Crystal record: InB3P3As (Cm)

This crystal was modelled from AlB3P3As (Cm; itself made from BP by substitution) by replacing Al by In.

The geometry is from r2SCAN (VASP, 520 eV cutoff) under symmetry constraints. Single-point runs followed with the hybrid HSE06 (VASP). Values from PBEsol (VASP) follow a separate relaxation.

Computing times, on virtual CPUs of a shared Intel Xeon server
Method | k-points | One run
r2SCAN (VASP) | 11×7×11 | not given
r2SCAN (GPAW) | 11×7×11 | 11 min on 8 CPUs
PBEsol (VASP) | 11×7×11 | not given
LAK (VASP) | 11×7×11 | not given
HLE17 (VASP) | 11×7×11 | not given
HSE06 (VASP) | 6×4×6 | not given
RPA@r2SCAN (VASP) | n/a | not given
One run is the wall time to compute the 8-atom cell from scratch, at fixed geometry with those k-points, plus any analysis of its bands, orbitals and charges, which differs between methods. The RPA's time for a cell covers about twenty starts of its program, on the primitive cell and several k-meshes, which count as one run.

The formation energy's elemental references include orthorhombic P. The density of states is a broadened average over interpolated bands, and can be 20% or more from the value at the Fermi level itself.

The crystal is monoclinic (Cm). Its primitive cell in JSON:
{"lattice_angstrom": [[0.0, 3.4417, 0.0], [-2.9399, 0.0, 5.388], [6.6976, -1.7208, -0.0877]], "species": ["B", "B", "B", "In", "P", "P", "P", "As"], "fractional": [[0.7424, 0.0825, 0.4848], [0.9985, 0.649, 0.9971], [0.2593, 0.5842, 0.5185], [0.5056, 0.1858, 0.0112], [0.9122, 0.284, 0.8243], [0.184, 0.8481, 0.368], [0.7096, 0.3791, 0.4192], [0.4384, 0.7373, 0.8769]]}

Band gap (eV): r2SCAN gives 0.05, HSE06 gives 0.50, PBEsol gives 0.00
Formation energy (eV/atom): r2SCAN gives 0.045, PBEsol gives 0.101
Volume per atom (Å³): r2SCAN gives 15.41, PBEsol gives 15.16
Density of states at E_F (states/eV per atom): PBEsol gives 0.07

The tight-binding model GFN1-xTB has no result, as it relaxes the crystal to another structure.

At 0 K, the machine-learned potential PET-OMat-S finds no imaginary vibration in a supercell of 16 atoms. In r2SCAN it is unstable against its elements. The RPA's numerical error is about 5 meV per atom in a crystal with a clear gap and 15 in one without, or at times three times that, so it doesn't resolve smaller differences. In RPA@r2SCAN (VASP), at the r2SCAN geometry, this crystal's formation energy from the elements is 0.036 eV/atom.